ScHfZr3 (Cm)

ScHfZr3 was modelled from ScZr4 (I4/m) by replacing 25% of the Zr by Hf in an ordered pattern.

We optimised the atoms and lattice with plane-wave r2SCAN, keeping the symmetry. For comparison we relaxed it with PBEsol and the machine-learned potential PET-OMAD-S.

Computing times, on virtual CPUs of a shared AMD EPYC server
Method | k-points | One run
r2SCAN | 10×10×10 | 3.9 min on 1 CPU
PBEsol | 10×10×10 | 2.4 min on 1 CPU
PET-OMAD-S | n/a | under 1 s on 1 CPU
One run is the wall time to compute the 5-atom cell from scratch, at fixed geometry with those k-points, plus any analysis of its bands, orbitals and charges, which differs between methods.

The density of states is a broadened average over interpolated bands, and can be 20% or more from the value at the Fermi level itself.

{"space_group": "Cm (No. 8)", "abc_angstrom": [10.125, 4.508, 7.166], "angles": [90, 134.78, 90], "sites": [["Sc", "2a", 0.9989, 0, 0.9991], ["Hf", "2a", 0.1987, 0, 0.5986], ["Zr", "2a", 0.8012, 0, 0.405], ["Zr", "2a", 0.599, 0, 0.7964], ["Zr", "2a", 0.4021, 0, 0.2009]]}

At 0 K, r2SCAN finds no imaginary vibration at the zone centre. In r2SCAN it is unstable against its elements.

Property | r2SCAN | PBEsol | PET-OMAD-S
Formation energy (eV/atom) | 0.057 | 0.034 | 0.018
Volume per atom (Å³) | 23.22 | 22.13 | 22.06
Bulk modulus (GPa) | n/a | 89 | 82
Density of states within 0.4 eV of E_F (states/eV per atom) | 1.36 | 1.39 | n/a
Shear modulus (GPa) | n/a | 36 | 26
Debye temperature from elasticity (K) | n/a | 263 | 221

It has no band gap in r2SCAN.